Relaxed structures: W2Mo2S5Se3

A uniaxial stress strained W2Mo2S5Se3 along [100]. Positive strain is tensile. Indices refer to the conventional cell of the ordered crystal (Pm). The atoms and the rest of the lattice relaxed, so that the only stress is the imposed one.

W2Mo2S5Se3 (Pm), -2.4% uniaxial strain along [100], relaxed in PBE+D3(BJ) (VASP):
{"group": "Pm", "cell": {"a": 5.401, "b": 3.217, "c": 12.481, "beta": 90.54}, "sites": [["Mo", "1b", 0.1741, 0.5, 0.7456], ["Mo", "1b", 0.8282, 0.5, 0.2518], ["S", "1a", 0.3333, 0, 0.6199], ["S", "1a", 0.3378, 0, 0.871], ["S", "1a", 0.6667, 0, 0.3756], ["S", "1b", 0.1616, 0.5, 0.1282], ["S", "1b", 0.8325, 0.5, 0.6218], ["Se", "1a", 0.6614, 0, 0.1126], ["Se", "1b", 0.1664, 0.5, 0.3914], ["Se", "1b", 0.8407, 0.5, 0.8845], ["W", "1a", 0.3292, 0, 0.252], ["W", "1a", 0.6681, 0, 0.7458]]}

W2Mo2S5Se3 (Pm), -1.2% uniaxial strain along [100], relaxed in PBE+D3(BJ) (VASP):
{"group": "Pm", "cell": {"a": 5.467, "b": 3.208, "c": 12.46, "beta": 90.49}, "sites": [["Mo", "1b", 0.1746, 0.5, 0.7456], ["Mo", "1b", 0.8279, 0.5, 0.2518], ["S", "1a", 0.335, 0, 0.62], ["S", "1a", 0.3388, 0, 0.8709], ["S", "1a", 0.6651, 0, 0.3754], ["S", "1b", 0.1606, 0.5, 0.1283], ["S", "1b", 0.834, 0.5, 0.6221], ["Se", "1a", 0.6603, 0, 0.1128], ["Se", "1b", 0.1649, 0.5, 0.3912], ["Se", "1b", 0.8416, 0.5, 0.8842], ["W", "1a", 0.3291, 0, 0.2519], ["W", "1a", 0.668, 0, 0.7458]]}

W2Mo2S5Se3 (Pm), +1.2% uniaxial strain along [100], relaxed in PBE+D3(BJ) (VASP):
{"group": "Pm", "cell": {"a": 5.6, "b": 3.192, "c": 12.415, "beta": 90.48}, "sites": [["Mo", "1b", 0.1758, 0.5, 0.7457], ["Mo", "1b", 0.8272, 0.5, 0.2517], ["S", "1a", 0.3377, 0, 0.6203], ["S", "1a", 0.3411, 0, 0.8707], ["S", "1a", 0.6624, 0, 0.3749], ["S", "1b", 0.1586, 0.5, 0.1287], ["S", "1b", 0.8363, 0.5, 0.6227], ["Se", "1a", 0.658, 0, 0.1131], ["Se", "1b", 0.1625, 0.5, 0.3906], ["Se", "1b", 0.8436, 0.5, 0.8837], ["W", "1a", 0.3289, 0, 0.2519], ["W", "1a", 0.6678, 0, 0.7459]]}

W2Mo2S5Se3 (Pm), +2.4% uniaxial strain along [100], relaxed in PBE+D3(BJ) (VASP):
{"group": "Pm", "cell": {"a": 5.666, "b": 3.185, "c": 12.392, "beta": 90.47}, "sites": [["Mo", "1b", 0.1768, 0.5, 0.7457], ["Mo", "1b", 0.8265, 0.5, 0.2517], ["S", "1a", 0.3393, 0, 0.6205], ["S", "1a", 0.3426, 0, 0.8706], ["S", "1a", 0.6608, 0, 0.3747], ["S", "1b", 0.1573, 0.5, 0.1289], ["S", "1b", 0.8377, 0.5, 0.623], ["Se", "1a", 0.6566, 0, 0.1132], ["Se", "1b", 0.1611, 0.5, 0.3904], ["Se", "1b", 0.8448, 0.5, 0.8835], ["W", "1a", 0.3284, 0, 0.2519], ["W", "1a", 0.668, 0, 0.7459]]}

W2Mo2S5Se3 (Pm), +2.4% uniaxial strain along [100], other dimensions held, relaxed in PBE+D3(BJ) (VASP):
{"group": "Pm", "cell": {"a": 5.666, "b": 3.2, "c": 12.439, "beta": 90.5}, "sites": [["Mo", "1b", 0.1769, 0.5, 0.7457], ["Mo", "1b", 0.8264, 0.5, 0.2517], ["S", "1a", 0.339, 0, 0.6211], ["S", "1a", 0.3426, 0, 0.8699], ["S", "1a", 0.6611, 0, 0.3741], ["S", "1b", 0.1574, 0.5, 0.1297], ["S", "1b", 0.8374, 0.5, 0.6236], ["Se", "1a", 0.6566, 0, 0.1139], ["Se", "1b", 0.1615, 0.5, 0.3898], ["Se", "1b", 0.8447, 0.5, 0.8828], ["W", "1a", 0.3283, 0, 0.2519], ["W", "1a", 0.6681, 0, 0.7458]]}
